Tetragonal WTiSi2 from first principles

This crystal was modelled from WMoSi2 (P4mm) by replacing Mo by Ti.

We optimised the atoms and lattice with plane-wave r2SCAN in our DFT code, keeping the symmetry. For comparison we relaxed it with the hybrid HSE06 (our DFT code).

Computing times, on virtual CPUs of a shared Intel Xeon server
Method | k-points | One run
r2SCAN (our DFT code) | 12×12×7 | 76 s on 1 CPU
LAK (VASP) | 12×12×7 | not given
HSE06 (our DFT code) | 10×10×6 | 1.9 min on 2 CPUs
One run is the wall time to compute the 4-atom cell from scratch, at fixed geometry with those k-points, plus any analysis of its bands, orbitals and charges, which differs between methods.

The plasma energy is the unscreened one, from the bands' slopes on the Fermi surface, which was sampled on a fine grid of its own, and not on the k-mesh. It is not the plasmon's energy, which is shifted by transitions between bands. Among metals that have been measured, Drude fits to optical data mostly come within 10% of such values for simple and noble metals. They are up to about 40% lower for transition metals and their compounds, and lower still for strongly correlated ones. The mean over directions is a root mean square, and can be far from the value in any one direction: here the values in the basal plane and along c differ by a factor of up to 1.6. Spin-orbit coupling can matter with W: in tests on metals with 5d elements, it lowered the plasma energy by 5% typically and 17% at most. The resistivity is only the part that phonons cause in a perfect, ordered crystal, by the Boltzmann equation with harmonic phonons and no thermal expansion. In tests, half of 74 compounds measured 1.1 to 2 times r2SCAN's value, or 1.2 to 2.1 times PBEsol's, in part from their defects. A quarter measured more, carbides often several times as much, and a few about a third less than was computed. Spin-orbit coupling is left out, and can matter with W: in tests with Ta, W, Re, Ir and Pt, leaving it out put the resistivity 4 to 36% low. The mean over directions is the inverse of the mean conductivity, and is near a polycrystal's value. HSE06 tends to make a metal's bands too wide and its moments too large, so a GGA is often nearer to measurement.

The crystal is tetragonal (P4mm). Its primitive cell in fractional coordinates:
a, b, c = 3.274, 3.274, 5.341 Å; α, β, γ = 90°, 90°, 90°
Si 0 0 0.5269
Si 0.5 0.5 0.7793
Ti 0.5 0.5 0.2803
W 0 0 0.009

At 0 K, r2SCAN finds no imaginary vibration in a supercell of 128 atoms.

Property | r2SCAN | HSE06
Formation energy (eV/atom) | −0.335 | −0.368
Volume per atom (Å³) | 14.31 | 14.24
Resistivity from phonons at 300 K (mean over directions), in μΩ cm | 15.1 | n/a
Drude plasma energy (mean over directions), in eV | 5.37 | n/a

It has no band gap in r2SCAN, and the states at the Fermi level are mainly Ti d and W d. It has none in HSE06 either.